Trigonal MnGeO3 from first principles

MnGeO3 was modelled from MnSnO3 (R3c; itself made from Ti2O3 by substitution) by replacing Sn by Ge.

Structure relaxed by PBEsol in the program VASP. Relaxed separately: the machine-learned potential PET-OMat-S.

Computing times, on virtual CPUs of a shared server
Method | k-points | One run
PBEsol (VASP) | 7×7×7 | 2.4 min on 4 CPUs
PET-OMat-S | n/a | under 1 s on 1 CPU
One run is the wall time to compute the 10-atom cell from scratch, at fixed geometry with those k-points, plus any analysis of its bands, orbitals and charges, which differs between methods.

The formation energy's elemental references include antiferromagnetic fcc Mn. Bulk MnGeO3 was computed with one antiparallel order, which can lower its symmetry. At its relaxed geometry under PBEsol, the parallel order ends about 55 meV per magnetic atom higher, and no other order was tried.

data_MnGeO3
_symmetry_space_group_name_H-M 'R3c'
_symmetry_Int_Tables_number 161
_cell_length_a 5.128
_cell_length_b 5.128
_cell_length_c 13.095
_cell_angle_alpha 90
_cell_angle_beta 90
_cell_angle_gamma 120
loop_
_atom_site_label
_atom_site_fract_x
_atom_site_fract_y
_atom_site_fract_z
O1 0.0494 0.3208 0.2432
Mn1 0 0 0.3727
Ge1 0 0 0.1478

Mn has 6 O at 2.05 to 2.29 Å; Ge has 6 O at 1.89 to 1.98 Å.

At 0 K, PET-OMat-S finds no imaginary vibration in a supercell of 80 atoms.

Property | Method and value
Band gap (eV) | PBEsol gives 0.02
Formation energy (eV/atom) | PBEsol gives −1.548
Volume per atom (Å³) | PBEsol gives 9.94, PET-OMat-S gives 10.38
Bulk modulus (GPa) | PET-OMat-S gives 165

A sample of this composition has been made, with a cell that fits R-3 (Ross et al., 1991).